Relaxed structures: InTe

One point defect at a time was put into strained InTe: Te vacancy (site 2 of 2); In vacancy (site 1 of 2). The perfect cell has 28 atoms. Its lattice was held, and the atoms relaxed.

InTe (R3m), under +1.2% of biaxial strain in the (0001) plane, relaxed in PBE+D3(BJ) (GPAW):
{"group": "R3m", "cell": {"a": 4.36, "c": 25.697}, "sites": [["In", "3a", 0, 0, 0.002], ["In", "3a", 0, 0, 0.1103], ["Te", "3a", 0, 0, 0.6156], ["Te", "3a", 0, 0, 0.8298]]}

A neutral Te vacancy (site 2 of 2) in InTe (R3m), under +1.2% of biaxial strain in the (0001) plane, 28-atom cell, relaxed in PBE+D3(BJ) (GPAW):
{"group": "R3", "cell": {"a": 11.537, "c": 25.697}, "sites": [["In", "3a", 0, 0, 0.7439], ["In", "3a", 0, 0, 0.8522], ["In", "9b", 0.0525, 0.2394, 0.5201], ["In", "9b", 0.0575, 0.2434, 0.4116], ["In", "9b", 0.1523, 0.7114, 0.8568], ["In", "9b", 0.1802, 0.7033, 0.7471], ["Te", "3a", 0, 0, 0.2524], ["Te", "9b", 0.048, 0.2372, 0.9058], ["Te", "9b", 0.0629, 0.2525, 0.6957], ["Te", "9b", 0.1394, 0.7276, 0.0296], ["Te", "9b", 0.1456, 0.7192, 0.2401]]}

A neutral In vacancy (site 1 of 2) in InTe (R3m), under +1.2% of biaxial strain in the (0001) plane, 28-atom cell, relaxed in PBE+D3(BJ) (GPAW):
{"group": "R3", "cell": {"a": 11.537, "c": 25.697}, "sites": [["In", "3a", 0, 0, 0.9459], ["In", "9b", 0.0487, 0.2365, 0.6682], ["In", "9b", 0.0504, 0.2374, 0.5589], ["In", "9b", 0.1432, 0.7123, 0.9994], ["In", "9b", 0.1472, 0.7142, 0.8903], ["Te", "3a", 0, 0, 0.1674], ["Te", "3a", 0, 0, 0.3873], ["Te", "9b", 0.0412, 0.208, 0.8577], ["Te", "9b", 0.0431, 0.209, 0.034], ["Te", "9b", 0.1431, 0.7176, 0.3882], ["Te", "9b", 0.1454, 0.7186, 0.1718]]}
